Relaxed structures: Mn2FeGa

In Mn2FeGa, every Ga atom was replaced by Al, Zn or In. Each began in the structure of Mn2FeGa, and the atoms and the lattice relaxed within its symmetry.

Mn2FeGa (P4/mmm), spin-polarized, relaxed in BEEF-vdW (VASP) (doubtful):
{"group": "P4/mmm", "cell": {"a": 3.989, "c": 3.166}, "sites": [["Fe", "1a", 0, 0, 0], ["Ga", "1c", 0.5, 0.5, 0], ["Mn", "2e", 0, 0.5, 0.5]]}

Mn2FeGa (P4/mmm), spin-polarized, relaxed in AM05 (VASP):
{"group": "P4/mmm", "cell": {"a": 3.834, "c": 3.143}, "sites": [["Fe", "1a", 0, 0, 0], ["Ga", "1c", 0.5, 0.5, 0], ["Mn", "2e", 0, 0.5, 0.5]]}

Mn2FeGa (P4/mmm), spin-polarized, relaxed in HSE06 (our DFT code) (doubtful):
{"group": "P4/mmm", "cell": {"a": 4.033, "c": 3.72}, "sites": [["Fe", "1a", 0, 0, 0], ["Ga", "1c", 0.5, 0.5, 0], ["Mn", "2e", 0, 0.5, 0.5]]}

Mn2FeGa (P4/mmm), spin-polarized, relaxed in HISS (our DFT code) (doubtful):
{"group": "P4/mmm", "cell": {"a": 4.069, "c": 3.718}, "sites": [["Fe", "1a", 0, 0, 0], ["Ga", "1c", 0.5, 0.5, 0], ["Mn", "2e", 0, 0.5, 0.5]]}

Mn2FeAl (P4/mmm), spin-polarized, relaxed in AM05 (VASP):
{"group": "P4/mmm", "cell": {"a": 3.888, "c": 3.05}, "sites": [["Al", "1c", 0.5, 0.5, 0], ["Fe", "1a", 0, 0, 0], ["Mn", "2e", 0, 0.5, 0.5]]}

Mn2FeAl (P4/mmm), spin-polarized, relaxed in r2SCAN (our DFT code) (doubtful):
{"group": "P4/mmm", "cell": {"a": 3.829, "c": 3.658}, "sites": [["Al", "1c", 0.5, 0.5, 0], ["Fe", "1a", 0, 0, 0], ["Mn", "2e", 0, 0.5, 0.5]]}

Mn2FeAl (P4/mmm), spin-polarized, relaxed in HSE06 (our DFT code) (doubtful):
{"group": "P4/mmm", "cell": {"a": 3.993, "c": 3.77}, "sites": [["Al", "1c", 0.5, 0.5, 0], ["Fe", "1a", 0, 0, 0], ["Mn", "2e", 0, 0.5, 0.5]]}

Mn2FeAl (P4/mmm), spin-polarized, relaxed in HISS (our DFT code) (doubtful):
{"group": "P4/mmm", "cell": {"a": 4.094, "c": 3.709}, "sites": [["Al", "1c", 0.5, 0.5, 0], ["Fe", "1a", 0, 0, 0], ["Mn", "2e", 0, 0.5, 0.5]]}

Mn2FeZn (P4/mmm), spin-polarized, relaxed in AM05 (VASP):
{"group": "P4/mmm", "cell": {"a": 3.926, "c": 3.003}, "sites": [["Fe", "1a", 0, 0, 0], ["Mn", "2e", 0, 0.5, 0.5], ["Zn", "1c", 0.5, 0.5, 0]]}

Mn2FeZn (P4/mmm), spin-polarized, relaxed in r2SCAN (our DFT code) (doubtful):
{"group": "P4/mmm", "cell": {"a": 3.849, "c": 3.679}, "sites": [["Fe", "1a", 0, 0, 0], ["Mn", "2e", 0, 0.5, 0.5], ["Zn", "1c", 0.5, 0.5, 0]]}

Mn2FeZn (P4/mmm), spin-polarized, relaxed in HSE06 (our DFT code) (doubtful):
{"group": "P4/mmm", "cell": {"a": 4.084, "c": 3.575}, "sites": [["Fe", "1a", 0, 0, 0], ["Mn", "2e", 0, 0.5, 0.5], ["Zn", "1c", 0.5, 0.5, 0]]}

Mn2FeZn (P4/mmm), spin-polarized, relaxed in HISS (our DFT code) (doubtful):
{"group": "P4/mmm", "cell": {"a": 4.151, "c": 3.526}, "sites": [["Fe", "1a", 0, 0, 0], ["Mn", "2e", 0, 0.5, 0.5], ["Zn", "1c", 0.5, 0.5, 0]]}

Mn2FeIn (P4/mmm), spin-polarized, relaxed in BEEF-vdW (VASP) (doubtful):
{"group": "P4/mmm", "cell": {"a": 3.999, "c": 3.833}, "sites": [["Fe", "1a", 0, 0, 0], ["In", "1c", 0.5, 0.5, 0], ["Mn", "2e", 0, 0.5, 0.5]]}

Mn2FeIn (P4/mmm), spin-polarized, relaxed in AM05 (VASP):
{"group": "P4/mmm", "cell": {"a": 3.991, "c": 3.429}, "sites": [["Fe", "1a", 0, 0, 0], ["In", "1c", 0.5, 0.5, 0], ["Mn", "2e", 0, 0.5, 0.5]]}

Mn2FeIn (P4/mmm), spin-polarized, relaxed in r2SCAN (our DFT code) (doubtful):
{"group": "P4/mmm", "cell": {"a": 4.013, "c": 3.916}, "sites": [["Fe", "1a", 0, 0, 0], ["In", "1c", 0.5, 0.5, 0], ["Mn", "2e", 0, 0.5, 0.5]]}

Mn2FeIn (P4/mmm), spin-polarized, relaxed in HSE06 (our DFT code) (doubtful):
{"group": "P4/mmm", "cell": {"a": 4.187, "c": 3.878}, "sites": [["Fe", "1a", 0, 0, 0], ["In", "1c", 0.5, 0.5, 0], ["Mn", "2e", 0, 0.5, 0.5]]}

Mn2FeIn (P4/mmm), spin-polarized, relaxed in HISS (our DFT code) (doubtful):
{"group": "P4/mmm", "cell": {"a": 4.229, "c": 3.87}, "sites": [["Fe", "1a", 0, 0, 0], ["In", "1c", 0.5, 0.5, 0], ["Mn", "2e", 0, 0.5, 0.5]]}

Mn2FeAl (P4/mmm), held on the lattice of Mn2FeGa, spin-polarized, relaxed in PBEsol (our DFT code):
{"group": "P4/mmm", "cell": {"a": 3.816, "c": 3.182}, "sites": [["Al", "1c", 0.5, 0.5, 0], ["Fe", "1a", 0, 0, 0], ["Mn", "2e", 0, 0.5, 0.5]]}

Mn2FeAl (P4/mmm), held on the lattice of Mn2FeGa, spin-polarized, relaxed in AM05 (VASP):
{"group": "P4/mmm", "cell": {"a": 3.834, "c": 3.143}, "sites": [["Al", "1c", 0.5, 0.5, 0], ["Fe", "1a", 0, 0, 0], ["Mn", "2e", 0, 0.5, 0.5]]}

Mn2FeAl (P4/mmm), held on the lattice of Mn2FeGa, spin-polarized, relaxed in r2SCAN (our DFT code) (doubtful):
{"group": "P4/mmm", "cell": {"a": 3.835, "c": 3.639}, "sites": [["Al", "1c", 0.5, 0.5, 0], ["Fe", "1a", 0, 0, 0], ["Mn", "2e", 0, 0.5, 0.5]]}

Mn2FeAl (P4/mmm), held on the lattice of Mn2FeGa, spin-polarized, relaxed in HSE06 (our DFT code) (doubtful):
{"group": "P4/mmm", "cell": {"a": 4.034, "c": 3.719}, "sites": [["Al", "1c", 0.5, 0.5, 0], ["Fe", "1a", 0, 0, 0], ["Mn", "2e", 0, 0.5, 0.5]]}

Mn2FeAl (P4/mmm), held on the lattice of Mn2FeGa, spin-polarized, relaxed in HISS (our DFT code) (doubtful):
{"group": "P4/mmm", "cell": {"a": 4.069, "c": 3.718}, "sites": [["Al", "1c", 0.5, 0.5, 0], ["Fe", "1a", 0, 0, 0], ["Mn", "2e", 0, 0.5, 0.5]]}
